Crystal record: TiNbGe4 (Amm2)

TiNbGe4 was built from TiNbSi4 (Amm2; itself made from TiSi2 by substitution) by replacing Si by Ge.

The geometry is from PBE (GPAW, 550 eV cutoff) under symmetry constraints. Values from the machine-learned potential PET-OMAD-S follow a separate relaxation.

Computing times, on virtual CPUs of a shared Intel Xeon (Granite Rapids) server
Method | k-points | One run
PBE (GPAW) | 11×11×11 | 2 min on 6 CPUs
r2SCAN (our DFT code) | 11×11×11 | not given
PET-OMAD-S | n/a | under 1 s on 1 CPU
One run is the wall time to compute the 6-atom cell from scratch, at fixed geometry with those k-points, plus any analysis of its bands, orbitals and charges, which differs between methods.

The density of states is a broadened average over interpolated bands, and can be 20% or more from the value at the Fermi level itself.

Property | Method and value
Formation energy (eV/atom) | PBE gives −0.303, PET-OMAD-S gives −0.408
Volume per atom (Å³) | PBE gives 16.65, PET-OMAD-S gives 15.95
Bulk modulus (GPa) | PET-OMAD-S gives 123
Density of states at E_F (states/eV per atom) | PBE gives 0.56

It has no band gap in PBE, and the states at the Fermi level are mainly Ti d and Nb d.

At 0 K, PET-OMAD-S finds no imaginary vibration in a supercell of 24 atoms.

The crystal is orthorhombic (Amm2). Its primitive cell in extended XYZ format, in Å:
6
Lattice="0 -3.7083 0 3.7484 0 0 0 1.8541 7.185" pbc="T T T"
Ge 1.874 0 6.229
Ge 0 -1.854 0.864
Ge 1.874 -1.854 3.624
Ge 0 0 3.622
Ti 0 -1.854 5.681
Nb 1.874 0 1.535